Relaxed structures: Ta2NbN3

The amount of Sb in Ta2NbN3 was varied, by putting it in place of one Ta atom (site 4 of 4) in cells of 36 and 12 atoms. In each cell the atoms and the lattice relaxed.

Sb substituting for Ta (site 4 of 4) in Ta2NbN3 (P3), 8.33% Sb, relaxed in PBEsol (VASP):
{"group": "R3", "cell": {"a": 9.035, "c": 17.543}, "sites": [["N", "9b", 0.0705, 0.869, 0.1662], ["N", "9b", 0.0713, 0.867, 0.4987], ["N", "9b", 0.0723, 0.8691, 0.3346], ["N", "9b", 0.0728, 0.8686, 0.0008], ["N", "9b", 0.0775, 0.8644, 0.8391], ["N", "9b", 0.078, 0.864, 0.6603], ["Nb", "3a", 0, 0, 0.2502], ["Nb", "3a", 0, 0, 0.5808], ["Nb", "3a", 0, 0, 0.9182], ["Nb", "9b", 0.0008, 0.3363, 0.8332], ["Sb", "3a", 0, 0, 0.75], ["Ta", "3a", 0, 0, 0.0836], ["Ta", "3a", 0, 0, 0.4172], ["Ta", "9b", 0.0014, 0.6677, 0.7504], ["Ta", "9b", 0.002, 0.3336, 0.0002], ["Ta", "9b", 0.003, 0.6673, 0.9165]]}

Sb substituting for Ta (site 4 of 4) in Ta2NbN3 (P3), 25% Sb, relaxed in PBEsol (VASP):
12
Lattice="5.279 0 0 -2.6395 4.5718 0 0 0 5.9981" pbc="T T T"
Ta 0 3.048 0.03
N 1.709 0.25 0.101
N 4.208 1.355 0.101
N 2.001 2.967 0.101
Nb 0 0 1.502
Ta 2.64 1.524 1.502
N 1.705 0.258 2.9
N 4.203 1.348 2.9
N 2.01 2.966 2.9
Nb 0 3.048 2.973
Sb 0 0 4.49
Ta 2.64 1.524 4.492
